Pb4SnSeTe3S (Imm2)

This crystal was built from Pb4SnSeTe4 (Imm2; itself made from PbTe by substitution) by replacing 25% of the Te by S in an ordered pattern.

PBE: plane-wave DFT (GPAW), gave the structure
PET-MAD-S 1.6: machine-learned potential, relaxed for itself

Computing times, on virtual CPUs of a shared server
Method | k-points | One run
PBE (GPAW) | 5×5×5 | 9.7 min on 8 CPUs
B3LYP (VASP) | 3×3×3 | not given
PET-MAD-S 1.6 | n/a | under 1 s on 1 CPU
One run is the wall time to compute the 10-atom cell from scratch, at fixed geometry with those k-points, plus any analysis of its bands, orbitals and charges, which differs between methods.

A machine-learned potential finds that this structure, once disturbed, distorts and gains at least 15 meV per atom. Spin-orbit coupling is left out of the properties listed below, though the crystal holds Pb and Te. The formation energy's elemental references include the S8 molecule.

Property | Method and value
Band gap (eV) | PBE gives 0.39
Formation energy (eV/atom) | PBE gives −0.408, PET-MAD-S 1.6 gives −0.511
Volume per atom (Å³) | PBE gives 32.15, PET-MAD-S 1.6 gives 32.00

In PBE the gap is direct; the valence edge is mainly Te p and Pb s; the conduction edge is mainly Pb p and Sn p.

At 0 K, PET-MAD-S 1.6 finds it unstable, with imaginary vibration at the zone centre (down to 134i cm⁻¹).

Orthorhombic, Imm2 (No. 44), with a = 4.462 Å, b = 6.401 Å, c = 22.516 Å
Se 2a (0, 0, 0.0011)
Sn 2b (1/2, 0, 0.0948)
S 2a (0, 0, 0.5974)
Te 2a (0, 0, 0.1921), 2a (0, 0, 0.7968), 2a (0, 0, 0.4028)
Pb 2b (0, 1/2, 0.0129), 2b (0, 1/2, 0.1930), 2b (1/2, 0, 0.3018), 2b (0, 1/2, 0.4073)

Sn has 2 S at 3.20, 2 Se at 3.07 and 2 Te at 3.13 Å.